Relaxed structures: IrO2

Biaxial strain was applied to IrO2 in the (111) plane. Positive strain is tensile. The atoms and the rest of the lattice relaxed, so that the only stress is the imposed one.

IrO2 (Pa-3), -1% biaxial strain in the (111) plane, relaxed in PBEsol:
{"group": "R-3", "cell": {"a": 6.808, "c": 8.487}, "sites": [["Ir", "3a", 0, 0, 0], ["Ir", "9e", 0, 0.5, 0], ["O", "6c", 0, 0, 0.3502], ["O", "18f", 0.034, 0.7674, 0.1174]]}

IrO2 (Pa-3), +1% biaxial strain in the (111) plane, relaxed in PBEsol:
{"group": "R-3", "cell": {"a": 6.945, "c": 8.359}, "sites": [["Ir", "3a", 0, 0, 0], ["Ir", "9e", 0, 0.5, 0], ["O", "6c", 0, 0, 0.3485], ["O", "18f", 0.0344, 0.2676, 0.1155]]}

IrO2 (Pa-3), +2% biaxial strain in the (111) plane, relaxed in PBEsol:
{"group": "R-3", "cell": {"a": 7.014, "c": 8.297}, "sites": [["Ir", "3a", 0, 0, 0], ["Ir", "9e", 0, 0.5, 0], ["O", "6c", 0, 0, 0.3478], ["O", "18f", 0.0345, 0.268, 0.1147]]}

IrO2 (Pa-3), +2% biaxial strain in the (111) plane, other dimensions held, relaxed in PBEsol:
{"group": "R-3", "cell": {"a": 7.014, "c": 8.422}, "sites": [["Ir", "3a", 0, 0, 0], ["Ir", "9e", 0, 0.5, 0], ["O", "6c", 0, 0, 0.3474], ["O", "18f", 0.0359, 0.2684, 0.1152]]}
